Relaxed structures: PtSSe

In a sheet of PtSSe, every Pt atom was replaced by Zr, Mo, Sn or Hf. Each began in the structure of PtSSe, and the atoms and the in-plane lattice relaxed within its symmetry.

A sheet of PtSSe, relaxed in LDA (Quantum ESPRESSO):
6
Lattice="6.2165 0 0 0 3.5855 0 0 0 15.5538" pbc="T T F"
Se 3.626 0.896 6.474
S 0.515 2.689 6.567
Pt 1.512 0.896 7.768
Pt 4.705 2.689 7.786
S 5.701 0.896 8.987
Se 2.59 2.689 9.079

A sheet of PtSSe, relaxed in PBE (CP2K):
6
Lattice="6.3435 0 0 0 3.6597 0 0 0 15.5538" pbc="T T F"
Se 3.701 0.915 6.445
S 0.525 2.745 6.542
Pt 1.54 0.915 7.768
Pt 4.803 2.745 7.786
S 5.819 0.915 9.012
Se 2.642 2.745 9.109

A sheet of ZrSSe, relaxed in PBE (CP2K):
6
Lattice="6.4727 0 0 0 3.7417 0 0 0 15.7697" pbc="T T F"
Se 3.768 0.935 6.259
S 0.551 2.806 6.456
Zr 1.592 0.935 7.866
Zr 4.881 2.806 7.903
S 5.922 0.935 9.313
Se 2.704 2.806 9.511

A sheet of MoSSe, relaxed in LDA (Quantum ESPRESSO):
6
Lattice="5.8175 0 0 0 3.1352 0 0 0 15.6936" pbc="T T F"
S 0.483 2.351 6.139
Se 3.325 0.784 6.413
Mo 1.104 0.784 7.772
Mo 4.714 2.351 7.922
Se 2.493 2.351 9.281
S 5.335 0.784 9.555

A sheet of MoSSe, relaxed in PBE (CP2K):
6
Lattice="5.9397 0 0 0 3.2331 0 0 0 15.6936" pbc="T T F"
S 0.495 2.425 6.113
Se 3.411 0.808 6.389
Mo 1.115 0.808 7.763
Mo 4.824 2.425 7.93
Se 2.529 2.425 9.304
S 5.445 0.808 9.58

A sheet of SnSSe, relaxed in PBE (CP2K):
6
Lattice="6.5965 0 0 0 3.8187 0 0 0 15.7371" pbc="T T F"
Se 3.845 0.955 6.238
S 0.548 2.864 6.399
Sn 1.63 0.955 7.871
Sn 4.967 2.864 7.866
S 6.049 0.955 9.338
Se 2.752 2.864 9.499

A sheet of HfSSe, relaxed in LDA (Quantum ESPRESSO):
6
Lattice="6.2634 0 0 0 3.6213 0 0 0 15.7588" pbc="T T F"
Se 3.644 0.905 6.287
S 0.534 2.716 6.473
Hf 1.54 0.905 7.87
Hf 4.724 2.716 7.889
S 5.729 0.905 9.285
Se 2.62 2.716 9.471

A sheet of HfSSe, relaxed in PBE (CP2K):
6
Lattice="6.3954 0 0 0 3.6984 0 0 0 15.7588" pbc="T T F"
Se 3.722 0.925 6.265
S 0.545 2.774 6.466
Hf 1.572 0.925 7.872
Hf 4.824 2.774 7.887
S 5.85 0.925 9.293
Se 2.674 2.774 9.494

A sheet of HfSSe, held on the lattice of PtSSe, relaxed in LDA (Quantum ESPRESSO):
6
Lattice="6.2165 0 0 0 3.5852 0 0 0 15.5538" pbc="T T F"
Se 3.616 0.896 6.17
S 0.528 2.689 6.356
Hf 1.529 0.896 7.767
Hf 4.687 2.689 7.787
S 5.688 0.896 9.197
Se 2.601 2.689 9.383

A sheet of HfSSe, held on the lattice of PtSSe, relaxed in PBE (CP2K):
6
Lattice="6.343 0 0 0 3.6598 0 0 0 15.5538" pbc="T T F"
Se 3.691 0.915 6.148
S 0.539 2.745 6.348
Hf 1.56 0.915 7.768
Hf 4.783 2.745 7.786
S 5.804 0.915 9.206
Se 2.652 2.745 9.406
